Relaxed structures: ScZr4N4

Films of ScZr4N4 with (001) faces were cut to different thicknesses. Each has the bulk's composition, and bare surfaces. Indices refer to the conventional cell of the ordered crystal (I4/m). The in-plane lattice was held at the bulk's, and all atoms relaxed.

The (001) surface of ScZr4N4 (I4/m), 4.5 Å film, relaxed in r2SCAN:
18
Lattice="7.2659 0 0 0 7.2659 0 0 0 15.2695" pbc="T T F"
N 2.906 1.447 6.441
N 5.819 2.906 6.441
N 1.447 4.36 6.441
N 4.36 5.819 6.441
Sc 3.633 3.633 6.519
Zr 4.975 0.803 6.58
Zr 0.803 2.291 6.58
Zr 6.463 4.975 6.58
Zr 2.291 6.463 6.58
Zr 2.83 1.342 8.69
Zr 5.924 2.83 8.69
Zr 1.342 4.436 8.69
Zr 4.436 5.924 8.69
Sc 0 0 8.751
N 5.079 0.727 8.829
N 0.727 2.186 8.829
N 6.539 5.079 8.829
N 2.186 6.539 8.829

The (001) surface of ScZr4N4 (I4/m), 4.5 Å film, relaxed in PBEsol:
18
Lattice="7.2088 0 0 0 7.2088 0 0 0 15.2695" pbc="T T F"
N 2.88 1.433 6.45
N 5.776 2.88 6.45
Sc 3.604 3.604 6.531
N 1.433 4.329 6.45
N 4.329 5.776 6.45
Zr 4.937 0.795 6.586
Zr 0.795 2.272 6.586
Zr 6.413 4.937 6.586
Zr 2.272 6.413 6.586
Sc 0 0 8.738
Zr 2.809 1.333 8.683
Zr 5.876 2.809 8.683
Zr 1.333 4.4 8.683
Zr 4.4 5.876 8.683
N 5.037 0.725 8.819
N 0.725 2.172 8.819
N 6.484 5.037 8.819
N 2.172 6.484 8.819

The (001) surface of ScZr4N4 (I4/m), 6.8 Å film, relaxed in r2SCAN:
27
Lattice="7.2659 0 0 0 7.2659 0 0 0 17.539" pbc="T T F"
N 2.891 1.453 6.405
N 5.813 2.891 6.405
Sc 3.633 3.633 6.437
N 1.453 4.375 6.405
N 4.375 5.813 6.405
Zr 4.966 0.833 6.607
Zr 0.833 2.3 6.607
Zr 6.433 4.966 6.607
Zr 2.3 6.433 6.607
Sc 0 0 8.769
N 5.096 0.722 8.769
Zr 2.874 1.428 8.769
N 0.722 2.17 8.769
Zr 5.838 2.874 8.769
Zr 1.428 4.392 8.769
N 6.544 5.096 8.769
Zr 4.392 5.838 8.769
N 2.17 6.544 8.769
Zr 4.966 0.833 10.932
Zr 0.833 2.3 10.932
Zr 6.433 4.966 10.932
Zr 2.3 6.433 10.932
N 2.891 1.453 11.134
N 5.813 2.891 11.134
Sc 3.633 3.633 11.102
N 1.453 4.375 11.134
N 4.375 5.813 11.134

The (001) surface of ScZr4N4 (I4/m), 6.8 Å film, relaxed in PBEsol:
27
Lattice="7.2088 0 0 0 7.2088 0 0 0 17.539" pbc="T T F"
N 2.871 1.441 6.426
N 5.767 2.871 6.426
N 1.441 4.338 6.426
N 4.338 5.767 6.426
Sc 3.604 3.604 6.46
Zr 4.93 0.819 6.621
Zr 0.819 2.279 6.621
Zr 6.39 4.93 6.621
Zr 2.279 6.39 6.621
Sc 0 0 8.769
N 5.051 0.722 8.769
Zr 2.843 1.404 8.769
N 0.722 2.158 8.769
Zr 5.804 2.843 8.769
Zr 1.404 4.366 8.769
N 6.487 5.051 8.769
Zr 4.366 5.804 8.769
N 2.158 6.487 8.769
Zr 4.93 0.819 10.918
Zr 0.819 2.279 10.918
Zr 6.39 4.93 10.918
Zr 2.279 6.39 10.918
N 2.871 1.441 11.113
N 5.767 2.871 11.113
Sc 3.604 3.604 11.079
N 1.441 4.338 11.113
N 4.338 5.767 11.113

The (001) surface of ScZr4N4 (I4/m), 9.1 Å film, relaxed in r2SCAN:
36
Lattice="7.2659 0 0 0 7.2659 0 0 0 19.8084" pbc="T T F"
N 2.9 1.451 6.445
N 5.815 2.9 6.445
N 1.451 4.366 6.445
N 4.366 5.815 6.445
Sc 3.633 3.633 6.532
Zr 4.98 0.833 6.577
Zr 0.833 2.286 6.577
Zr 6.433 4.98 6.577
Zr 2.286 6.433 6.577
N 5.094 0.719 8.73
N 0.719 2.172 8.73
N 6.547 5.094 8.73
N 2.172 6.547 8.73
Sc 0 0 8.757
Zr 2.852 1.389 8.794
Zr 5.877 2.852 8.794
Zr 1.389 4.414 8.794
Zr 4.414 5.877 8.794
Zr 5.021 0.781 11.015
Zr 0.781 2.244 11.015
Zr 6.485 5.021 11.015
Zr 2.244 6.485 11.015
N 2.914 1.461 11.079
N 5.805 2.914 11.079
Sc 3.633 3.633 11.052
N 1.461 4.352 11.079
N 4.352 5.805 11.079
Zr 2.8 1.347 13.231
Zr 5.919 2.8 13.231
Zr 1.347 4.466 13.231
Zr 4.466 5.919 13.231
Sc 0 0 13.277
N 5.084 0.733 13.363
N 0.733 2.182 13.363
N 6.532 5.084 13.363
N 2.182 6.532 13.363

The (001) surface of ScZr4N4 (I4/m), 9.1 Å film, relaxed in PBEsol:
36
Lattice="7.2088 0 0 0 7.2088 0 0 0 19.8084" pbc="T T F"
N 2.874 1.438 6.465
N 5.77 2.874 6.465
Sc 3.604 3.604 6.55
N 1.438 4.335 6.465
N 4.335 5.77 6.465
Zr 4.941 0.821 6.602
Zr 0.821 2.268 6.602
Zr 6.388 4.941 6.602
Zr 2.268 6.388 6.602
N 5.054 0.715 8.745
N 0.715 2.154 8.745
N 6.494 5.054 8.745
N 2.154 6.494 8.745
Sc 0 0 8.761
Zr 2.829 1.376 8.798
Zr 5.833 2.829 8.798
Zr 1.376 4.38 8.798
Zr 4.38 5.833 8.798
Zr 4.98 0.775 11.011
Zr 0.775 2.229 11.011
Sc 3.604 3.604 11.047
Zr 6.434 4.98 11.011
Zr 2.229 6.434 11.011
N 2.89 1.45 11.064
N 5.759 2.89 11.064
N 1.45 4.319 11.064
N 4.319 5.759 11.064
Zr 2.784 1.336 13.206
Zr 5.873 2.784 13.206
Zr 1.336 4.425 13.206
Zr 4.425 5.873 13.206
Sc 0 0 13.259
N 5.043 0.73 13.343
N 0.73 2.166 13.343
N 6.478 5.043 13.343
N 2.166 6.478 13.343
